Relaxed structures: GaAl5

In GaAl5, every Al atom was replaced by Si, Zn or Ge. Each began in the structure of GaAl5, and the atoms and the lattice relaxed within its symmetry.

GaAl5 (P-3m1), relaxed in PBEsol (our DFT code):
{"group": "P-3m1", "cell": {"a": 2.863, "c": 13.806}, "sites": [["Al", "1b", 0, 0, 0.5], ["Al", "2d", "1/3", "2/3", 0.1678], ["Al", "2d", "1/3", "2/3", 0.6661], ["Ga", "1a", 0, 0, 0]]}

GaAl5 (P-3m1), relaxed in LDA (VASP):
{"group": "P-3m1", "cell": {"a": 2.846, "c": 13.696}, "sites": [["Al", "1b", 0, 0, 0.5], ["Al", "2d", "1/3", "2/3", 0.167], ["Al", "2d", "1/3", "2/3", 0.6666], ["Ga", "1a", 0, 0, 0]]}

GaAl5 (P-3m1), relaxed in vdW-DF3-opt2 (Quantum ESPRESSO):
{"group": "P-3m1", "cell": {"a": 2.885, "c": 13.904}, "sites": [["Al", "1b", 0, 0, 0.5], ["Al", "2d", "1/3", "2/3", 0.1695], ["Al", "2d", "1/3", "2/3", 0.6649], ["Ga", "1a", 0, 0, 0]]}

GaSi5 (P-3m1), unstable to distortion according to a learned potential, relaxed in LDA (VASP):
{"group": "P-3m1", "cell": {"a": 2.727, "c": 13.649}, "sites": [["Ga", "1a", 0, 0, 0], ["Si", "1b", 0, 0, 0.5], ["Si", "2d", "1/3", "2/3", 0.1819], ["Si", "2d", "1/3", "2/3", 0.6584]]}

GaSi5 (P-3m1), unstable to distortion according to a learned potential, relaxed in vdW-DF3-opt2 (Quantum ESPRESSO):
{"group": "P-3m1", "cell": {"a": 2.789, "c": 13.828}, "sites": [["Ga", "1a", 0, 0, 0], ["Si", "1b", 0, 0, 0.5], ["Si", "2d", "1/3", "2/3", 0.1856], ["Si", "2d", "1/3", "2/3", 0.6576]]}

GaSi5 (P-3m1), unstable to distortion according to a learned potential, relaxed in r2SCAN (our DFT code):
{"group": "P-3m1", "cell": {"a": 2.722, "c": 13.721}, "sites": [["Ga", "1a", 0, 0, 0], ["Si", "1b", 0, 0, 0.5], ["Si", "2d", "1/3", "2/3", 0.1875], ["Si", "2d", "1/3", "2/3", 0.6552]]}

GaZn5 (P-3m1), relaxed in PBEsol (our DFT code):
{"group": "P-3m1", "cell": {"a": 2.812, "c": 12.884}, "sites": [["Ga", "1a", 0, 0, 0], ["Zn", "1b", 0, 0, 0.5], ["Zn", "2d", "1/3", "2/3", 0.1718], ["Zn", "2d", "1/3", "2/3", 0.6651]]}

GaZn5 (P-3m1), relaxed in LDA (VASP):
{"group": "P-3m1", "cell": {"a": 2.779, "c": 12.722}, "sites": [["Ga", "1a", 0, 0, 0], ["Zn", "1b", 0, 0, 0.5], ["Zn", "2d", "1/3", "2/3", 0.1718], ["Zn", "2d", "1/3", "2/3", 0.6651]]}

GaZn5 (P-3m1), relaxed in vdW-DF3-opt2 (Quantum ESPRESSO):
{"group": "P-3m1", "cell": {"a": 2.843, "c": 12.918}, "sites": [["Ga", "1a", 0, 0, 0], ["Zn", "1b", 0, 0, 0.5], ["Zn", "2d", "1/3", "2/3", 0.1726], ["Zn", "2d", "1/3", "2/3", 0.6646]]}

GaZn5 (P-3m1), relaxed in r2SCAN (our DFT code):
{"group": "P-3m1", "cell": {"a": 2.824, "c": 12.929}, "sites": [["Ga", "1a", 0, 0, 0], ["Zn", "1b", 0, 0, 0.5], ["Zn", "2d", "1/3", "2/3", 0.1711], ["Zn", "2d", "1/3", "2/3", 0.6656]]}

GaGe5 (P-3m1), relaxed in LDA (VASP):
{"group": "P-3m1", "cell": {"a": 2.938, "c": 14.533}, "sites": [["Ga", "1a", 0, 0, 0], ["Ge", "1b", 0, 0, 0.5], ["Ge", "2d", "1/3", "2/3", 0.1625], ["Ge", "2d", "1/3", "2/3", 0.6685]]}

GaGe5 (P-3m1), relaxed in vdW-DF3-opt2 (Quantum ESPRESSO):
{"group": "P-3m1", "cell": {"a": 2.999, "c": 14.802}, "sites": [["Ga", "1a", 0, 0, 0], ["Ge", "1b", 0, 0, 0.5], ["Ge", "2d", "1/3", "2/3", 0.1656], ["Ge", "2d", "1/3", "2/3", 0.6672]]}

GaGe5 (P-3m1), relaxed in r2SCAN (our DFT code):
{"group": "P-3m1", "cell": {"a": 2.981, "c": 14.748}, "sites": [["Ga", "1a", 0, 0, 0], ["Ge", "1b", 0, 0, 0.5], ["Ge", "2d", "1/3", "2/3", 0.1617], ["Ge", "2d", "1/3", "2/3", 0.6681]]}

GaZn5 (P-3m1), held on the lattice of GaAl5, relaxed in PBEsol (our DFT code):
{"group": "P-3m1", "cell": {"a": 2.863, "c": 13.806}, "sites": [["Ga", "1a", 0, 0, 0], ["Zn", "1b", 0, 0, 0.5], ["Zn", "2d", "1/3", "2/3", 0.176], ["Zn", "2d", "1/3", "2/3", 0.6624]]}

GaZn5 (P-3m1), held on the lattice of GaAl5, relaxed in LDA (VASP):
{"group": "P-3m1", "cell": {"a": 2.846, "c": 13.696}, "sites": [["Ga", "1a", 0, 0, 0], ["Zn", "1b", 0, 0, 0.5], ["Zn", "2d", "1/3", "2/3", 0.1772], ["Zn", "2d", "1/3", "2/3", 0.662]]}

GaZn5 (P-3m1), held on the lattice of GaAl5, relaxed in vdW-DF3-opt2 (Quantum ESPRESSO):
{"group": "P-3m1", "cell": {"a": 2.885, "c": 13.904}, "sites": [["Ga", "1a", 0, 0, 0], ["Zn", "1b", 0, 0, 0.5], ["Zn", "2d", "1/3", "2/3", 0.1777], ["Zn", "2d", "1/3", "2/3", 0.6614]]}

GaZn5 (P-3m1), held on the lattice of GaAl5, relaxed in r2SCAN (our DFT code):
{"group": "P-3m1", "cell": {"a": 2.848, "c": 13.764}, "sites": [["Ga", "1a", 0, 0, 0], ["Zn", "1b", 0, 0, 0.5], ["Zn", "2d", "1/3", "2/3", 0.1749], ["Zn", "2d", "1/3", "2/3", 0.6628]]}
